HgSnZn2Te4 (C2/m)

This crystal was modelled from CdSnZn2Te4 (C2/m; itself made from CdTe by substitution) by replacing Cd by Hg.

Structure relaxed by r2SCAN in the program VASP. Relaxed separately: PBEsol (GPAW) and the machine-learned potential MACE-MPA-0.

Computing times, on virtual CPUs of a shared AMD EPYC server
Method | k-points | One run
r2SCAN (VASP) | 9×9×5 | not given
r2SCAN (GPAW) | 9×9×5 | 12 min on 8 CPUs
PBEsol (GPAW) | 9×9×5 | 3.5 min on 8 CPUs
MS-PBEl (VASP) | 9×9×5 | not given
HSE06 (VASP) | 8×8×4 | not given
MACE-MPA-0 | n/a | under 1 s on 1 CPU
One run is the wall time to compute the 8-atom cell from scratch, at fixed geometry with those k-points, plus any analysis of its bands, orbitals and charges, which differs between methods. HSE06 (VASP) takes its exact exchange from every second k-point along each axis.

A machine-learned potential finds that this structure, once disturbed, distorts and gains at least 90 meV per atom. The density of states is a broadened average over interpolated bands, and can be 20% or more from the value at the Fermi level itself.

The crystal is monoclinic (C2/m). Its primitive cell in extended XYZ format, in Å:
8
Lattice="7.0736 -2.1051 0.007 7.0736 2.1051 0.007 -1.279 0 7.16" pbc="T T T"
Zn 2.727 0 5.377
Zn 10.141 0 1.797
Hg 6.434 0 3.587
Sn 0 0 0
Te 1.467 0 2.717
Te 7.88 0 6.309
Te 4.989 0 0.865
Te 11.402 0 4.457

At 0 K, MACE-MPA-0 finds it unstable, with imaginary vibration in a supercell of 64 atoms (down to 31i cm⁻¹).

Property | Method and value
Formation energy (eV/atom) | r2SCAN gives −0.212, PBEsol gives −0.189, MACE-MPA-0 gives −0.197
Volume per atom (Å³) | r2SCAN gives 26.66, PBEsol gives 25.49, MACE-MPA-0 gives 27.38
Bulk modulus (GPa) | MACE-MPA-0 gives 40
Density of states at E_F (states/eV per atom) | r2SCAN gives 0.20, PBEsol gives 0.24

It has no band gap in r2SCAN. It has none in HSE06 either.